Relaxed structures: LiTlCl4

Superlattices of LiTlCl4 and LiTlBr4 were built with (100) interfaces. Each has n planes of Cl and then n of Br, and n was varied. Indices refer to the conventional cell of the ordered crystal (C2/m). On the hexagonal axes of the simpler crystal in which Li and Tl aren't told apart, (100) is of the type {0001}. Each stands free: its atoms and lattice relaxed, so the two kinds of layer share one in-plane lattice. The two pure crystals are given unstrained, in the same structure.

LiTlCl4 (C2/m), relaxed in rev-vdW-DF2 (VASP):
{"group": "C2/m", "cell": {"a": 13.133, "b": 3.873, "c": 6.387, "beta": 117.59}, "sites": [["Cl", "4i", 0.1188, 0.5, 0.2855], ["Cl", "4i", 0.1293, 0, 0.8024], ["Li", "2a", 0, 0, 0], ["Tl", "2d", 0, 0.5, 0.5]]}

LiTlCl4 (C2/m), relaxed in vdW-DF3-opt1 (Quantum ESPRESSO):
{"group": "C2/m", "cell": {"a": 13.008, "b": 3.842, "c": 6.34, "beta": 117.66}, "sites": [["Cl", "4i", 0.1195, 0.5, 0.285], ["Cl", "4i", 0.1304, 0, 0.8037], ["Li", "2a", 0, 0, 0], ["Tl", "2d", 0, 0.5, 0.5]]}

LiTlCl4 (C2/m), relaxed in r2SCAN+D3(BJ) (GPAW):
{"group": "C2/m", "cell": {"a": 13.139, "b": 3.846, "c": 6.358, "beta": 117.58}, "sites": [["Cl", "4i", 0.1176, 0.5, 0.2869], ["Cl", "4i", 0.1281, 0, 0.7987], ["Li", "2a", 0, 0, 0], ["Tl", "2d", 0, 0.5, 0.5]]}

LiTlCl4 (C2/m), relaxed in HSE06+D3(BJ) (VASP):
{"group": "C2/m", "cell": {"a": 12.973, "b": 3.836, "c": 6.282, "beta": 117.65}, "sites": [["Cl", "4i", 0.1184, 0.5, 0.2877], ["Cl", "4i", 0.1281, 0, 0.8018], ["Li", "2a", 0, 0, 0], ["Tl", "2d", 0, 0.5, 0.5]]}

LiTlCl4 (C2/m), relaxed in LDA (SIESTA):
{"group": "C2/m", "cell": {"a": 12.711, "b": 3.796, "c": 6.269, "beta": 118.11}, "sites": [["Cl", "4i", 0.1227, 0.5, 0.284], ["Cl", "4i", 0.1342, 0, 0.808], ["Li", "2a", 0, 0, 0], ["Tl", "2d", 0, 0.5, 0.5]]}

LiTlBr2Cl2 (Cm), 1 + 1 superlattice, relaxed in vdW-DF3-opt1 (Quantum ESPRESSO):
{"group": "Cm", "cell": {"a": 13.408, "b": 3.935, "c": 6.524, "beta": 117.33}, "sites": [["Br", "2a", 0.362, 0.5, 0.1808], ["Br", "2a", 0.3777, 0, 0.7217], ["Cl", "2a", 0.1189, 0.5, 0.2932], ["Cl", "2a", 0.1257, 0, 0.7885], ["Li", "2a", 0.0196, 0, 0.0206], ["Tl", "2a", 0.4961, 0, 0.4952]]}

LiTlBr2Cl2 (Cm), 1 + 1 superlattice, relaxed in r2SCAN+D3(BJ) (GPAW):
{"group": "Cm", "cell": {"a": 13.584, "b": 3.944, "c": 6.549, "beta": 117.23}, "sites": [["Br", "2a", 0.3651, 0.5, 0.1871], ["Br", "2a", 0.3801, 0, 0.7191], ["Cl", "2a", 0.1166, 0.5, 0.295], ["Cl", "2a", 0.1232, 0, 0.7841], ["Li", "2a", 0.0179, 0, 0.0187], ["Tl", "2a", 0.497, 0, 0.496]]}

LiTlBr2Cl2 (Cm), 1 + 1 superlattice, relaxed in HSE06+D3(BJ) (VASP):
{"group": "Cm", "cell": {"a": 13.36, "b": 3.919, "c": 6.456, "beta": 117.28}, "sites": [["Br", "2a", 0.3645, 0.5, 0.1835], ["Br", "2a", 0.3787, 0, 0.718], ["Cl", "2a", 0.1177, 0.5, 0.2951], ["Cl", "2a", 0.1239, 0, 0.7884], ["Li", "2a", 0.0184, 0, 0.0193], ["Tl", "2a", 0.4968, 0, 0.4957]]}

LiTlBr2Cl2 (Cm), 1 + 1 superlattice, relaxed in LDA (SIESTA):
{"group": "Cm", "cell": {"a": 13.12, "b": 3.886, "c": 6.453, "beta": 117.78}, "sites": [["Br", "2a", 0.3588, 0.5, 0.1778], ["Br", "2a", 0.3754, 0, 0.7229], ["Cl", "2a", 0.1222, 0.5, 0.293], ["Cl", "2a", 0.1296, 0, 0.7926], ["Li", "2a", 0.0172, 0, 0.018], ["Tl", "2a", 0.4968, 0, 0.4957]]}

LiTlBr2Cl2 (P21/m), 2 + 2 superlattice, relaxed in HSE06+D3(BJ) (VASP):
{"group": "P2_1/m", "cell": {"a": 6.454, "b": 3.921, "c": 11.883, "beta": 91.62}, "sites": [["Br", "2e", 0.0724, 0.75, 0.876], ["Br", "2e", 0.4101, 0.75, 0.136], ["Cl", "2e", 0.0721, 0.75, 0.3753], ["Cl", "2e", 0.4178, 0.75, 0.6171], ["Li", "2e", 0.2469, 0.25, 0.2752], ["Tl", "2e", 0.2522, 0.25, 0.7426]]}

LiTlBr2Cl2 (P21/m), 2 + 2 superlattice, relaxed in LDA (SIESTA):
{"group": "P2_1/m", "cell": {"a": 6.451, "b": 3.887, "c": 11.621, "beta": 91.64}, "sites": [["Br", "2e", 0.0731, 0.75, 0.8799], ["Br", "2e", 0.4019, 0.75, 0.1341], ["Cl", "2e", 0.0786, 0.75, 0.3809], ["Cl", "2e", 0.4172, 0.75, 0.6096], ["Li", "2e", 0.2463, 0.25, 0.2767], ["Tl", "2e", 0.2532, 0.25, 0.7406]]}

LiTlBr4 (C2/m), relaxed in vdW-DF3-opt1 (Quantum ESPRESSO):
{"group": "C2/m", "cell": {"a": 13.8, "b": 4.013, "c": 6.672, "beta": 116.73}, "sites": [["Br", "4i", 0.1222, 0.5, 0.2856], ["Br", "4i", 0.1331, 0, 0.8044], ["Li", "2a", 0, 0, 0], ["Tl", "2d", 0, 0.5, 0.5]]}

LiTlBr4 (C2/m), relaxed in HSE06+D3(BJ) (VASP):
{"group": "C2/m", "cell": {"a": 13.743, "b": 3.99, "c": 6.595, "beta": 116.76}, "sites": [["Br", "4i", 0.1211, 0.5, 0.2887], ["Br", "4i", 0.131, 0, 0.8037], ["Li", "2a", 0, 0, 0], ["Tl", "2d", 0, 0.5, 0.5]]}

LiTlBr4 (C2/m), relaxed in LDA (SIESTA):
{"group": "C2/m", "cell": {"a": 13.535, "b": 3.959, "c": 6.59, "beta": 117.14}, "sites": [["Br", "4i", 0.1248, 0.5, 0.285], ["Br", "4i", 0.136, 0, 0.8079], ["Li", "2a", 0, 0, 0], ["Tl", "2d", 0, 0.5, 0.5]]}
